Computed properties of Ba2AsPS6 (R3)

Ba2AsPS6 was modelled from CaPS3 (R-3) by replacing 50% of the P by As in an ordered pattern, then replacing Ca by Ba.

Method
rVV10: plane-wave DFT (our DFT code), gave the structure
HSE06+D3(BJ): hybrid DFT (our DFT code), relaxed for itself
r2SCAN+D3(BJ): meta-GGA DFT (VASP), relaxed for itself

Computing times, on virtual CPUs of a shared AMD EPYC server
Method | k-points | One run
rVV10 (our DFT code) | 4×4×4 | 23 s on 1 CPU
r2SCAN+D3(BJ) (VASP) | 4×4×4 | not given
mBEEF (VASP) | 4×4×4 | not given
DD-PBE0 (our DFT code) | 3×3×3 | 62 s on 1 CPU
HSE06+D3(BJ) (our DFT code) | 3×3×3 | 69 s on 1 CPU
One run is the wall time to compute the 10-atom cell from scratch, at fixed geometry with those k-points, plus any analysis of its bands, orbitals and charges, which differs between methods. One run of DD-PBE0 (our DFT code) leaves out the run for its permittivity. Semilocal runs correct the energies, forces and stresses of HSE06+D3(BJ) (our DFT code) for a coarse k-mesh, and a single run's time leaves them out.

An atom moved by 1.6 Å as the cell relaxed, so its bonds may not be those that it was built with. A machine-learned potential finds that this structure, once disturbed, distorts and gains at least 38 meV per atom. The formation energy's elemental references include orthorhombic P and the S8 molecule. HSE06+D3(BJ) (our DFT code): In tests on layered crystals, this functional made a layer's own lattice about 1% too small, and put the layers about 3% too close. The HSE06+D3(BJ) k-mesh is coarse, which can put its gap about 0.05 eV off. The geometry comes from the rVV10 functional, which tends to make lattice constants too large, by up to about 3%.

Properties
Property | rVV10 | HSE06+D3(BJ) | r2SCAN+D3(BJ)
Band gap (eV) | 1.42 | 2.59 | 1.99
Formation energy (eV/atom) | −1.168 | −1.327 | −1.300
Volume per atom (Å³) | 26.79 | 24.87 | 26.04
Harmonic-mean electron mass (m_e) | 0.360 | 0.311 | 0.332
Harmonic-mean hole mass (m_e) | 0.84 | 0.55 | 0.62
Highest TO phonon at Γ (cm⁻¹) | 576 | 639 | 618

In rVV10 the gap is indirect; the valence edge is mainly S p; the conduction edge is mainly S p and As s.

Stability
At 0 K, rVV10 finds it unstable, with imaginary vibration at the zone centre (down to 55i cm⁻¹). The machine-learned potential MACE-MPA-0+D3(BJ) relaxes the crystal into a higher symmetry, or very nearly so.

Structure
Trigonal, R3 (No. 146, hexagonal axes), with a = 6.846 Å, c = 19.800 Å
As 3a (0, 0, 0.4461)
P 3a (0, 0, 0.5642)
S 9b (0.0028, 0.4805, 0.2573), 9b (0.1829, 0.3148, 0.0825)
Ba 3a (0, 0, 0.2284), 3a (0, 0, 0.7416)